Relaxed structures: V3B2

In V3B2, every V atom was replaced by Ti or W. Each began in the structure of V3B2, and the atoms and the lattice relaxed within its symmetry.

V3B2 (P4/mbm), relaxed in LDA (VASP):
{"group": "P4/mbm", "cell": {"a": 5.639, "c": 2.961}, "sites": [["B", "4g", 0.1108, 0.3892, 0], ["V", "2a", 0, 0, 0], ["V", "4h", 0.1788, 0.6788, 0.5]]}

V3B2 (P4/mbm), relaxed in MS1 (VASP):
{"group": "P4/mbm", "cell": {"a": 5.704, "c": 3.022}, "sites": [["B", "4g", 0.1099, 0.3901, 0], ["V", "2a", 0, 0, 0], ["V", "4h", 0.1791, 0.6791, 0.5]]}

V3B2 (P4/mbm), relaxed in HISS (our DFT code):
{"group": "P4/mbm", "cell": {"a": 5.634, "c": 2.991}, "sites": [["B", "4g", 0.1106, 0.3894, 0], ["V", "2a", 0, 0, 0], ["V", "4h", 0.178, 0.678, 0.5]]}

Ti3B2 (P4/mbm), relaxed in LDA (VASP):
{"group": "P4/mbm", "cell": {"a": 5.958, "c": 3.147}, "sites": [["B", "4g", 0.104, 0.396, 0], ["Ti", "2a", 0, 0, 0], ["Ti", "4h", 0.1798, 0.6798, 0.5]]}

Ti3B2 (P4/mbm), relaxed in MS1 (VASP):
{"group": "P4/mbm", "cell": {"a": 6.045, "c": 3.228}, "sites": [["B", "4g", 0.1039, 0.3961, 0], ["Ti", "2a", 0, 0, 0], ["Ti", "4h", 0.1796, 0.6796, 0.5]]}

Ti3B2 (P4/mbm), relaxed in r2SCAN+SOC (our DFT code):
{"group": "P4/mbm", "cell": {"a": 6.039, "c": 3.219}, "sites": [["B", "4g", 0.104, 0.396, 0], ["Ti", "2a", 0, 0, 0], ["Ti", "4h", 0.179, 0.679, 0.5]]}

Ti3B2 (P4/mbm), relaxed in HISS (our DFT code):
{"group": "P4/mbm", "cell": {"a": 5.99, "c": 3.223}, "sites": [["B", "4g", 0.1046, 0.3954, 0], ["Ti", "2a", 0, 0, 0], ["Ti", "4h", 0.1775, 0.6775, 0.5]]}

W3B2 (P4/mbm), relaxed in LDA (VASP):
{"group": "P4/mbm", "cell": {"a": 5.995, "c": 3.13}, "sites": [["B", "4g", 0.1172, 0.3828, 0], ["W", "2a", 0, 0, 0], ["W", "4h", 0.1692, 0.6692, 0.5]]}

W3B2 (P4/mbm), relaxed in MS1 (VASP):
{"group": "P4/mbm", "cell": {"a": 6.025, "c": 3.14}, "sites": [["B", "4g", 0.1198, 0.3802, 0], ["W", "2a", 0, 0, 0], ["W", "4h", 0.1677, 0.6677, 0.5]]}

W3B2 (P4/mbm), relaxed in HISS (our DFT code):
{"group": "P4/mbm", "cell": {"a": 5.986, "c": 3.15}, "sites": [["B", "4g", 0.1161, 0.3839, 0], ["W", "2a", 0, 0, 0], ["W", "4h", 0.1699, 0.6699, 0.5]]}

Ti3B2 (P4/mbm), held on the lattice of V3B2, relaxed in r2SCAN (our DFT code):
{"group": "P4/mbm", "cell": {"a": 5.701, "c": 3.007}, "sites": [["B", "4g", 0.1055, 0.3945, 0], ["Ti", "2a", 0, 0, 0], ["Ti", "4h", 0.1806, 0.6806, 0.5]]}

Ti3B2 (P4/mbm), held on the lattice of V3B2, relaxed in PBEsol (our DFT code):
{"group": "P4/mbm", "cell": {"a": 5.677, "c": 2.985}, "sites": [["B", "4g", 0.1056, 0.3944, 0], ["Ti", "2a", 0, 0, 0], ["Ti", "4h", 0.1807, 0.6807, 0.5]]}

Ti3B2 (P4/mbm), held on the lattice of V3B2, relaxed in LDA (VASP):
{"group": "P4/mbm", "cell": {"a": 5.639, "c": 2.961}, "sites": [["B", "4g", 0.1052, 0.3948, 0], ["Ti", "2a", 0, 0, 0], ["Ti", "4h", 0.1812, 0.6812, 0.5]]}

Ti3B2 (P4/mbm), held on the lattice of V3B2, relaxed in MS1 (VASP):
{"group": "P4/mbm", "cell": {"a": 5.704, "c": 3.021}, "sites": [["B", "4g", 0.1054, 0.3946, 0], ["Ti", "2a", 0, 0, 0], ["Ti", "4h", 0.1809, 0.6809, 0.5]]}

Ti3B2 (P4/mbm), held on the lattice of V3B2, relaxed in r2SCAN+SOC (our DFT code):
{"group": "P4/mbm", "cell": {"a": 5.7, "c": 3.007}, "sites": [["B", "4g", 0.1054, 0.3946, 0], ["Ti", "2a", 0, 0, 0], ["Ti", "4h", 0.1806, 0.6806, 0.5]]}

Ti3B2 (P4/mbm), held on the lattice of V3B2, relaxed in HSE06 (our DFT code):
{"group": "P4/mbm", "cell": {"a": 5.664, "c": 2.997}, "sites": [["B", "4g", 0.1062, 0.3938, 0], ["Ti", "2a", 0, 0, 0], ["Ti", "4h", 0.1798, 0.6798, 0.5]]}

Ti3B2 (P4/mbm), held on the lattice of V3B2, relaxed in HISS (our DFT code):
{"group": "P4/mbm", "cell": {"a": 5.634, "c": 2.991}, "sites": [["B", "4g", 0.1062, 0.3938, 0], ["Ti", "2a", 0, 0, 0], ["Ti", "4h", 0.1793, 0.6793, 0.5]]}
